Crystal record: Hf3WS8 (P-3m1)

Hf3WS8 was derived from Hf3NbS8 (P-3m1; itself made from HfS2 by substitution) by replacing Nb by W.

Structure relaxed by rVV10 in a DFT program. Also run on that structure: r2SCAN.

Computing times, on virtual CPUs of a shared Intel Xeon (Granite Rapids) server
Method | k-points | One run
rVV10 | 11×11×2 | 2.2 min on 1 CPU
r2SCAN | 11×11×2 | 77 s on 1 CPU
One run is the wall time to compute the 12-atom cell from scratch, at fixed geometry with those k-points, plus any analysis of its bands, orbitals and charges, which differs between methods.

A machine-learned potential finds that this structure, once disturbed, distorts and gains at least 39 meV per atom. The density of states is a broadened average over interpolated bands, and can be 20% or more from the value at the Fermi level itself. The formation energy's elemental references include the S8 molecule. The geometry comes from the rVV10 functional, which tends to make lattice constants too large, by up to about 3%.

The crystal is trigonal, P-3m1 (No. 164), with a = 3.584 Å, c = 23.339 Å. Its sites are S 2d (2/3, 1/3, 0.1826), 2d (1/3, 2/3, 0.0602), 2d (2/3, 1/3, 0.4360), 2d (1/3, 2/3, 0.3105); W 1a (0, 0, 0); Hf 2c (0, 0, 0.2466), 1b (0, 0, 1/2).

Property | rVV10 | r2SCAN
Formation energy (eV/atom) | −1.381 | n/a
Volume per atom (Å³) | 21.63 | n/a
Density of states within 0.4 eV of E_F (states/eV per atom) | 0.23 | 0.19

It has no band gap in rVV10.